Relaxed structures: In4AlAsSb4

In In4AlAsSb4, every As atom was replaced by N or P. Each began in the structure of In4AlAsSb4, and the atoms and the lattice relaxed within its symmetry.

In4AlAsSb4 (R3m), relaxed in HSE06 (our DFT code):
{"group": "R3m", "cell": {"a": 4.515, "c": 55.319}, "sites": [["Al", "3a", 0, 0, 0.9999], ["As", "3a", 0, 0, 0.8501], ["In", "3a", 0, 0, 0.1978], ["In", "3a", 0, 0, 0.3997], ["In", "3a", 0, 0, 0.6006], ["In", "3a", 0, 0, 0.8022], ["Sb", "3a", 0, 0, 0.0481], ["Sb", "3a", 0, 0, 0.249], ["Sb", "3a", 0, 0, 0.4507], ["Sb", "3a", 0, 0, 0.6519]]}

In4AlAsSb4 (R3m), relaxed in HISS (our DFT code):
{"group": "R3m", "cell": {"a": 4.486, "c": 54.965}, "sites": [["Al", "3a", 0, 0, 0.9999], ["As", "3a", 0, 0, 0.8501], ["In", "3a", 0, 0, 0.1977], ["In", "3a", 0, 0, 0.3998], ["In", "3a", 0, 0, 0.6005], ["In", "3a", 0, 0, 0.8023], ["Sb", "3a", 0, 0, 0.0482], ["Sb", "3a", 0, 0, 0.249], ["Sb", "3a", 0, 0, 0.4507], ["Sb", "3a", 0, 0, 0.6518]]}

In4AlNSb4 (R3m), unstable to distortion according to a learned potential, relaxed in r2SCAN (our DFT code):
{"group": "R3m", "cell": {"a": 4.374, "c": 54.163}, "sites": [["Al", "3a", 0, 0, 0.9997], ["In", "3a", 0, 0, 0.1914], ["In", "3a", 0, 0, 0.4032], ["In", "3a", 0, 0, 0.5979], ["In", "3a", 0, 0, 0.8102], ["N", "3a", 0, 0, 0.8497], ["Sb", "3a", 0, 0, 0.049], ["Sb", "3a", 0, 0, 0.2441], ["Sb", "3a", 0, 0, 0.4548], ["Sb", "3a", 0, 0, 0.6502]]}

In4AlNSb4 (R3m), unstable to distortion according to a learned potential, relaxed in PBEsol (our DFT code):
{"group": "R3m", "cell": {"a": 4.343, "c": 54.06}, "sites": [["Al", "3a", 0, 0, 0.0002], ["In", "3a", 0, 0, 0.1896], ["In", "3a", 0, 0, 0.402], ["In", "3a", 0, 0, 0.5966], ["In", "3a", 0, 0, 0.8089], ["N", "3a", 0, 0, 0.1502], ["Sb", "3a", 0, 0, 0.3499], ["Sb", "3a", 0, 0, 0.5453], ["Sb", "3a", 0, 0, 0.7561], ["Sb", "3a", 0, 0, 0.9511]]}

In4AlNSb4 (R3m), unstable to distortion according to a learned potential, relaxed in HSE06 (our DFT code):
{"group": "R3m", "cell": {"a": 4.37, "c": 53.997}, "sites": [["Al", "3a", 0, 0, 0.9997], ["In", "3a", 0, 0, 0.1916], ["In", "3a", 0, 0, 0.4032], ["In", "3a", 0, 0, 0.5978], ["In", "3a", 0, 0, 0.8101], ["N", "3a", 0, 0, 0.8496], ["Sb", "3a", 0, 0, 0.049], ["Sb", "3a", 0, 0, 0.2442], ["Sb", "3a", 0, 0, 0.4548], ["Sb", "3a", 0, 0, 0.6502]]}

In4AlPSb4 (R3m), relaxed in r2SCAN (our DFT code):
{"group": "R3m", "cell": {"a": 4.49, "c": 55.083}, "sites": [["Al", "3a", 0, 0, 0.0002], ["In", "3a", 0, 0, 0.1963], ["In", "3a", 0, 0, 0.4], ["In", "3a", 0, 0, 0.5996], ["In", "3a", 0, 0, 0.8035], ["P", "3a", 0, 0, 0.1498], ["Sb", "3a", 0, 0, 0.3484], ["Sb", "3a", 0, 0, 0.5484], ["Sb", "3a", 0, 0, 0.752], ["Sb", "3a", 0, 0, 0.9517]]}

In4AlPSb4 (R3m), relaxed in SOGGA (VASP):
{"group": "R3m", "cell": {"a": 4.452, "c": 54.638}, "sites": [["Al", "3a", 0, 0, 0.9997], ["In", "3a", 0, 0, 0.1962], ["In", "3a", 0, 0, 0.4006], ["In", "3a", 0, 0, 0.5999], ["In", "3a", 0, 0, 0.804], ["P", "3a", 0, 0, 0.8504], ["Sb", "3a", 0, 0, 0.0484], ["Sb", "3a", 0, 0, 0.2478], ["Sb", "3a", 0, 0, 0.4517], ["Sb", "3a", 0, 0, 0.6514]]}

In4AlPSb4 (R3m), relaxed in HSE06 (our DFT code):
{"group": "R3m", "cell": {"a": 4.484, "c": 55.005}, "sites": [["Al", "3a", 0, 0, 0.9999], ["In", "3a", 0, 0, 0.1965], ["In", "3a", 0, 0, 0.4004], ["In", "3a", 0, 0, 0.6], ["In", "3a", 0, 0, 0.8036], ["P", "3a", 0, 0, 0.8501], ["Sb", "3a", 0, 0, 0.0483], ["Sb", "3a", 0, 0, 0.248], ["Sb", "3a", 0, 0, 0.4515], ["Sb", "3a", 0, 0, 0.6515]]}

In4AlPSb4 (R3m), relaxed in HISS (our DFT code):
{"group": "R3m", "cell": {"a": 4.456, "c": 54.662}, "sites": [["Al", "3a", 0, 0, 0.0001], ["In", "3a", 0, 0, 0.1964], ["In", "3a", 0, 0, 0.4], ["In", "3a", 0, 0, 0.5995], ["In", "3a", 0, 0, 0.8035], ["P", "3a", 0, 0, 0.1499], ["Sb", "3a", 0, 0, 0.3486], ["Sb", "3a", 0, 0, 0.5484], ["Sb", "3a", 0, 0, 0.752], ["Sb", "3a", 0, 0, 0.9516]]}
